Relaxed structures: CuSbCl2I2

In CuSbCl2I2 at 3 GPa, every Cu atom was replaced by Li, Na or Au. Each began in the structure of CuSbCl2I2, and the atoms and the lattice relaxed at 3 GPa within its symmetry.

CuSbCl2I2 (P3m1), at 3 GPa, relaxed in PBE+D3(BJ) (VASP):
{"group": "P3m1", "cell": {"a": 4.002, "c": 10.989}, "sites": [["Cl", "1a", 0, 0, 0.354], ["Cl", "1c", "2/3", "1/3", 0.8729], ["Cu", "1a", 0, 0, 0.9976], ["I", "1b", "1/3", "2/3", 0.1196], ["I", "1b", "1/3", "2/3", 0.666], ["Sb", "1c", "2/3", "1/3", 0.4898]]}

LiSbCl2I2 (P3m1), at 3 GPa, relaxed in PBE+D3(BJ) (VASP):
{"group": "P3m1", "cell": {"a": 3.658, "c": 12.66}, "sites": [["Cl", "1a", 0, 0, 0.3516], ["Cl", "1c", "2/3", "1/3", 0.8798], ["I", "1b", "1/3", "2/3", 0.1288], ["I", "1b", "1/3", "2/3", 0.6764], ["Li", "1a", 0, 0, 0.9611], ["Sb", "1c", "2/3", "1/3", 0.5023]]}

NaSbCl2I2 (P3m1), at 3 GPa, relaxed in PBE+D3(BJ) (VASP):
{"group": "P3m1", "cell": {"a": 4.626, "c": 8.69}, "sites": [["Cl", "1a", 0, 0, 0.4092], ["Cl", "1c", "2/3", "1/3", 0.9062], ["I", "1b", "1/3", "2/3", 0.1893], ["I", "1b", "1/3", "2/3", 0.638], ["Na", "1a", 0, 0, 0.9344], ["Sb", "1c", "2/3", "1/3", 0.4229]]}

AuSbCl2I2 (P3m1), at 3 GPa, relaxed in PBE+D3(BJ) (VASP):
{"group": "P3m1", "cell": {"a": 4.253, "c": 10.289}, "sites": [["Au", "1a", 0, 0, 0.9995], ["Cl", "1a", 0, 0, 0.3646], ["Cl", "1c", "2/3", "1/3", 0.8628], ["I", "1b", "1/3", "2/3", 0.1349], ["I", "1b", "1/3", "2/3", 0.6551], ["Sb", "1c", "2/3", "1/3", 0.4831]]}
